Relaxed structures: BaSrCu3O5

Biaxial strain was applied to BaSrCu3O5 in the (001) plane. Positive strain is tensile. Indices refer to the conventional cell of the ordered crystal (Amm2). The atoms and the rest of the lattice relaxed, so that the only stress is the imposed one.

BaSrCu3O5 (Amm2), relaxed in r2SCAN+rVV10 (our DFT code):
{"group": "Amm2", "cell": {"a": 3.634, "b": 3.949, "c": 19.358}, "sites": [["Ba", "2a", 0, 0, 0.8986], ["Cu", "2b", 0.5, 0, 0.2996], ["Cu", "2b", 0.5, 0, 0.5014], ["Cu", "2b", 0.5, 0, 0.6976], ["O", "2b", 0.5, 0, 0.005], ["O", "2b", 0.5, 0, 0.2018], ["O", "2b", 0.5, 0, 0.3987], ["O", "2b", 0.5, 0, 0.6015], ["O", "2b", 0.5, 0, 0.7933], ["Sr", "2a", 0, 0, 0.1024]]}

BaSrCu3O5 (Amm2), relaxed in AM05 (SIESTA):
{"group": "Amm2", "cell": {"a": 3.637, "b": 3.965, "c": 19.42}, "sites": [["Ba", "2a", 0, 0, 0.8985], ["Cu", "2b", 0.5, 0, 0.2997], ["Cu", "2b", 0.5, 0, 0.5011], ["Cu", "2b", 0.5, 0, 0.6976], ["O", "2b", 0.5, 0, 0.0053], ["O", "2b", 0.5, 0, 0.2013], ["O", "2b", 0.5, 0, 0.3988], ["O", "2b", 0.5, 0, 0.6013], ["O", "2b", 0.5, 0, 0.7938], ["Sr", "2a", 0, 0, 0.1026]]}

BaSrCu3O5 (Amm2), -1% biaxial strain in the (001) plane, relaxed in r2SCAN (our DFT code):
{"group": "Amm2", "cell": {"a": 3.63, "b": 3.919, "c": 19.565}, "sites": [["Ba", "2a", 0, 0, 0.8987], ["Cu", "2b", 0.5, 0, 0.2995], ["Cu", "2b", 0.5, 0, 0.5016], ["Cu", "2b", 0.5, 0, 0.6976], ["O", "2b", 0.5, 0, 0.005], ["O", "2b", 0.5, 0, 0.2023], ["O", "2b", 0.5, 0, 0.3979], ["O", "2b", 0.5, 0, 0.6021], ["O", "2b", 0.5, 0, 0.7929], ["Sr", "2a", 0, 0, 0.1023]]}

BaSrCu3O5 (Amm2), -1% biaxial strain in the (001) plane, relaxed in PBEsol (our DFT code):
{"group": "Amm2", "cell": {"a": 3.599, "b": 3.901, "c": 19.443}, "sites": [["Ba", "2a", 0, 0, 0.8988], ["Cu", "2b", 0.5, 0, 0.3], ["Cu", "2b", 0.5, 0, 0.5013], ["Cu", "2b", 0.5, 0, 0.6974], ["O", "2b", 0.5, 0, 0.005], ["O", "2b", 0.5, 0, 0.2023], ["O", "2b", 0.5, 0, 0.3986], ["O", "2b", 0.5, 0, 0.6015], ["O", "2b", 0.5, 0, 0.7931], ["Sr", "2a", 0, 0, 0.1021]]}

BaSrCu3O5 (Amm2), -1% biaxial strain in the (001) plane, relaxed in r2SCAN+rVV10 (our DFT code):
{"group": "Amm2", "cell": {"a": 3.597, "b": 3.909, "c": 19.514}, "sites": [["Ba", "2a", 0, 0, 0.8988], ["Cu", "2b", 0.5, 0, 0.2995], ["Cu", "2b", 0.5, 0, 0.5015], ["Cu", "2b", 0.5, 0, 0.6976], ["O", "2b", 0.5, 0, 0.005], ["O", "2b", 0.5, 0, 0.2022], ["O", "2b", 0.5, 0, 0.3981], ["O", "2b", 0.5, 0, 0.602], ["O", "2b", 0.5, 0, 0.7929], ["Sr", "2a", 0, 0, 0.1023]]}

BaSrCu3O5 (Amm2), -1% biaxial strain in the (001) plane, relaxed in HSE06 (our DFT code):
{"group": "Amm2", "cell": {"a": 3.619, "b": 3.934, "c": 20.686}, "sites": [["Ba", "2a", 0, 0, 0.9016], ["Cu", "2b", 0.5, 0, 0.2951], ["Cu", "2b", 0.5, 0, 0.5085], ["Cu", "2b", 0.5, 0, 0.6992], ["O", "2b", 0.5, 0, 0.0064], ["O", "2b", 0.5, 0, 0.2042], ["O", "2b", 0.5, 0, 0.3827], ["O", "2b", 0.5, 0, 0.6114], ["O", "2b", 0.5, 0, 0.7891], ["Sr", "2a", 0, 0, 0.1018]]}

BaSrCu3O5 (Amm2), -1% biaxial strain in the (001) plane, relaxed in AM05 (SIESTA):
{"group": "Amm2", "cell": {"a": 3.6, "b": 3.926, "c": 19.562}, "sites": [["Ba", "2a", 0, 0, 0.8987], ["Cu", "2b", 0.5, 0, 0.2996], ["Cu", "2b", 0.5, 0, 0.5012], ["Cu", "2b", 0.5, 0, 0.6976], ["O", "2b", 0.5, 0, 0.0054], ["O", "2b", 0.5, 0, 0.2016], ["O", "2b", 0.5, 0, 0.3985], ["O", "2b", 0.5, 0, 0.6016], ["O", "2b", 0.5, 0, 0.7935], ["Sr", "2a", 0, 0, 0.1024]]}

BaSrCu3O5 (Amm2), -2% biaxial strain in the (001) plane, relaxed in r2SCAN (our DFT code):
{"group": "Amm2", "cell": {"a": 3.593, "b": 3.88, "c": 19.769}, "sites": [["Ba", "2a", 0, 0, 0.899], ["Cu", "2b", 0.5, 0, 0.2993], ["Cu", "2b", 0.5, 0, 0.5019], ["Cu", "2b", 0.5, 0, 0.6977], ["O", "2b", 0.5, 0, 0.0052], ["O", "2b", 0.5, 0, 0.2027], ["O", "2b", 0.5, 0, 0.3966], ["O", "2b", 0.5, 0, 0.6031], ["O", "2b", 0.5, 0, 0.7923], ["Sr", "2a", 0, 0, 0.1022]]}

BaSrCu3O5 (Amm2), -2% biaxial strain in the (001) plane, relaxed in PBEsol (our DFT code):
{"group": "Amm2", "cell": {"a": 3.562, "b": 3.862, "c": 19.621}, "sites": [["Ba", "2a", 0, 0, 0.8989], ["Cu", "2b", 0.5, 0, 0.2999], ["Cu", "2b", 0.5, 0, 0.5014], ["Cu", "2b", 0.5, 0, 0.6974], ["O", "2b", 0.5, 0, 0.0051], ["O", "2b", 0.5, 0, 0.2027], ["O", "2b", 0.5, 0, 0.3978], ["O", "2b", 0.5, 0, 0.6022], ["O", "2b", 0.5, 0, 0.7926], ["Sr", "2a", 0, 0, 0.102]]}

BaSrCu3O5 (Amm2), -2% biaxial strain in the (001) plane, relaxed in r2SCAN+rVV10 (our DFT code):
{"group": "Amm2", "cell": {"a": 3.561, "b": 3.87, "c": 19.709}, "sites": [["Ba", "2a", 0, 0, 0.899], ["Cu", "2b", 0.5, 0, 0.2994], ["Cu", "2b", 0.5, 0, 0.5017], ["Cu", "2b", 0.5, 0, 0.6976], ["O", "2b", 0.5, 0, 0.0052], ["O", "2b", 0.5, 0, 0.2026], ["O", "2b", 0.5, 0, 0.3969], ["O", "2b", 0.5, 0, 0.6029], ["O", "2b", 0.5, 0, 0.7924], ["Sr", "2a", 0, 0, 0.1022]]}

BaSrCu3O5 (Amm2), -2% biaxial strain in the (001) plane, relaxed in HSE06 (our DFT code):
{"group": "Amm2", "cell": {"a": 3.583, "b": 3.894, "c": 21.047}, "sites": [["Ba", "2a", 0, 0, 0.9024], ["Cu", "2b", 0.5, 0, 0.2942], ["Cu", "2b", 0.5, 0, 0.5099], ["Cu", "2b", 0.5, 0, 0.6993], ["O", "2b", 0.5, 0, 0.0069], ["O", "2b", 0.5, 0, 0.2049], ["O", "2b", 0.5, 0, 0.38], ["O", "2b", 0.5, 0, 0.6129], ["O", "2b", 0.5, 0, 0.7876], ["Sr", "2a", 0, 0, 0.1019]]}

BaSrCu3O5 (Amm2), -2% biaxial strain in the (001) plane, relaxed in AM05 (SIESTA):
{"group": "Amm2", "cell": {"a": 3.564, "b": 3.886, "c": 19.721}, "sites": [["Ba", "2a", 0, 0, 0.8988], ["Cu", "2b", 0.5, 0, 0.2996], ["Cu", "2b", 0.5, 0, 0.5012], ["Cu", "2b", 0.5, 0, 0.6976], ["O", "2b", 0.5, 0, 0.0053], ["O", "2b", 0.5, 0, 0.202], ["O", "2b", 0.5, 0, 0.3979], ["O", "2b", 0.5, 0, 0.6021], ["O", "2b", 0.5, 0, 0.7931], ["Sr", "2a", 0, 0, 0.1022]]}

BaSrCu3O5 (Amm2), -3% biaxial strain in the (001) plane, relaxed in r2SCAN (our DFT code) (doubtful: two programs disagree under PBEsol):
{"group": "Amm2", "cell": {"a": 3.557, "b": 3.84, "c": 20.858}, "sites": [["Ba", "2a", 0, 0, 0.9015], ["Cu", "2b", 0.5, 0, 0.2947], ["Cu", "2b", 0.5, 0, 0.5111], ["Cu", "2b", 0.5, 0, 0.6984], ["O", "2b", 0.5, 0, 0.0065], ["O", "2b", 0.5, 0, 0.2037], ["O", "2b", 0.5, 0, 0.3822], ["O", "2b", 0.5, 0, 0.6097], ["O", "2b", 0.5, 0, 0.7882], ["Sr", "2a", 0, 0, 0.1039]]}

BaSrCu3O5 (Amm2), -3% biaxial strain in the (001) plane, relaxed in PBEsol (our DFT code) (doubtful: two programs disagree under PBEsol):
{"group": "Amm2", "cell": {"a": 3.526, "b": 3.823, "c": 19.864}, "sites": [["Ba", "2a", 0, 0, 0.8994], ["Cu", "2b", 0.5, 0, 0.2997], ["Cu", "2b", 0.5, 0, 0.5017], ["Cu", "2b", 0.5, 0, 0.6975], ["O", "2b", 0.5, 0, 0.0053], ["O", "2b", 0.5, 0, 0.2034], ["O", "2b", 0.5, 0, 0.3959], ["O", "2b", 0.5, 0, 0.6034], ["O", "2b", 0.5, 0, 0.7919], ["Sr", "2a", 0, 0, 0.1018]]}

BaSrCu3O5 (Amm2), -3% biaxial strain in the (001) plane, relaxed in r2SCAN+rVV10 (our DFT code):
{"group": "Amm2", "cell": {"a": 3.525, "b": 3.83, "c": 20.563}, "sites": [["Ba", "2a", 0, 0, 0.9014], ["Cu", "2b", 0.5, 0, 0.296], ["Cu", "2b", 0.5, 0, 0.5082], ["Cu", "2b", 0.5, 0, 0.6982], ["O", "2b", 0.5, 0, 0.0063], ["O", "2b", 0.5, 0, 0.2037], ["O", "2b", 0.5, 0, 0.3853], ["O", "2b", 0.5, 0, 0.6083], ["O", "2b", 0.5, 0, 0.7894], ["Sr", "2a", 0, 0, 0.1032]]}

BaSrCu3O5 (Amm2), -3% biaxial strain in the (001) plane, relaxed in HSE06 (our DFT code):
{"group": "Amm2", "cell": {"a": 3.546, "b": 3.854, "c": 21.324}, "sites": [["Ba", "2a", 0, 0, 0.903], ["Cu", "2b", 0.5, 0, 0.2935], ["Cu", "2b", 0.5, 0, 0.5108], ["Cu", "2b", 0.5, 0, 0.6994], ["O", "2b", 0.5, 0, 0.0073], ["O", "2b", 0.5, 0, 0.2054], ["O", "2b", 0.5, 0, 0.3781], ["O", "2b", 0.5, 0, 0.614], ["O", "2b", 0.5, 0, 0.7865], ["Sr", "2a", 0, 0, 0.102]]}

BaSrCu3O5 (Amm2), -3% biaxial strain in the (001) plane, relaxed in AM05 (SIESTA):
{"group": "Amm2", "cell": {"a": 3.528, "b": 3.846, "c": 19.902}, "sites": [["Ba", "2a", 0, 0, 0.8991], ["Cu", "2b", 0.5, 0, 0.2996], ["Cu", "2b", 0.5, 0, 0.5013], ["Cu", "2b", 0.5, 0, 0.6976], ["O", "2b", 0.5, 0, 0.0054], ["O", "2b", 0.5, 0, 0.2025], ["O", "2b", 0.5, 0, 0.397], ["O", "2b", 0.5, 0, 0.6028], ["O", "2b", 0.5, 0, 0.7926], ["Sr", "2a", 0, 0, 0.1021]]}

BaSrCu3O5 (Amm2), -3% biaxial strain in the (001) plane, other dimensions held, relaxed in r2SCAN (our DFT code):
{"group": "Amm2", "cell": {"a": 3.557, "b": 3.84, "c": 19.406}, "sites": [["Ba", "2a", 0, 0, 0.8989], ["Cu", "2b", 0.5, 0, 0.2997], ["Cu", "2b", 0.5, 0, 0.5014], ["Cu", "2b", 0.5, 0, 0.6975], ["O", "2b", 0.5, 0, 0.0051], ["O", "2b", 0.5, 0, 0.2019], ["O", "2b", 0.5, 0, 0.3982], ["O", "2b", 0.5, 0, 0.6019], ["O", "2b", 0.5, 0, 0.7931], ["Sr", "2a", 0, 0, 0.1022]]}

BaSrCu3O5 (Amm2), -3% biaxial strain in the (001) plane, other dimensions held, relaxed in PBEsol (our DFT code):
{"group": "Amm2", "cell": {"a": 3.526, "b": 3.823, "c": 19.29}, "sites": [["Ba", "2a", 0, 0, 0.899], ["Cu", "2b", 0.5, 0, 0.3001], ["Cu", "2b", 0.5, 0, 0.5011], ["Cu", "2b", 0.5, 0, 0.6972], ["O", "2b", 0.5, 0, 0.0051], ["O", "2b", 0.5, 0, 0.2019], ["O", "2b", 0.5, 0, 0.3988], ["O", "2b", 0.5, 0, 0.6014], ["O", "2b", 0.5, 0, 0.7933], ["Sr", "2a", 0, 0, 0.102]]}

BaSrCu3O5 (Amm2), -3% biaxial strain in the (001) plane, other dimensions held, relaxed in r2SCAN+rVV10 (our DFT code):
{"group": "Amm2", "cell": {"a": 3.525, "b": 3.83, "c": 19.358}, "sites": [["Ba", "2a", 0, 0, 0.899], ["Cu", "2b", 0.5, 0, 0.2997], ["Cu", "2b", 0.5, 0, 0.5014], ["Cu", "2b", 0.5, 0, 0.6974], ["O", "2b", 0.5, 0, 0.0052], ["O", "2b", 0.5, 0, 0.2018], ["O", "2b", 0.5, 0, 0.3983], ["O", "2b", 0.5, 0, 0.6018], ["O", "2b", 0.5, 0, 0.7932], ["Sr", "2a", 0, 0, 0.1022]]}

BaSrCu3O5 (Amm2), -3% biaxial strain in the (001) plane, other dimensions held, relaxed in HSE06 (our DFT code):
{"group": "Amm2", "cell": {"a": 3.546, "b": 3.854, "c": 19.448}, "sites": [["Ba", "2a", 0, 0, 0.8997], ["Cu", "2b", 0.5, 0, 0.2989], ["Cu", "2b", 0.5, 0, 0.5017], ["Cu", "2b", 0.5, 0, 0.6982], ["O", "2b", 0.5, 0, 0.005], ["O", "2b", 0.5, 0, 0.2018], ["O", "2b", 0.5, 0, 0.3955], ["O", "2b", 0.5, 0, 0.6039], ["O", "2b", 0.5, 0, 0.7935], ["Sr", "2a", 0, 0, 0.1017]]}

BaSrCu3O5 (Amm2), -3% biaxial strain in the (001) plane, other dimensions held, relaxed in AM05 (SIESTA):
{"group": "Amm2", "cell": {"a": 3.528, "b": 3.846, "c": 19.42}, "sites": [["Ba", "2a", 0, 0, 0.8989], ["Cu", "2b", 0.5, 0, 0.2998], ["Cu", "2b", 0.5, 0, 0.5011], ["Cu", "2b", 0.5, 0, 0.6974], ["O", "2b", 0.5, 0, 0.0054], ["O", "2b", 0.5, 0, 0.2013], ["O", "2b", 0.5, 0, 0.3987], ["O", "2b", 0.5, 0, 0.6014], ["O", "2b", 0.5, 0, 0.7937], ["Sr", "2a", 0, 0, 0.1022]]}
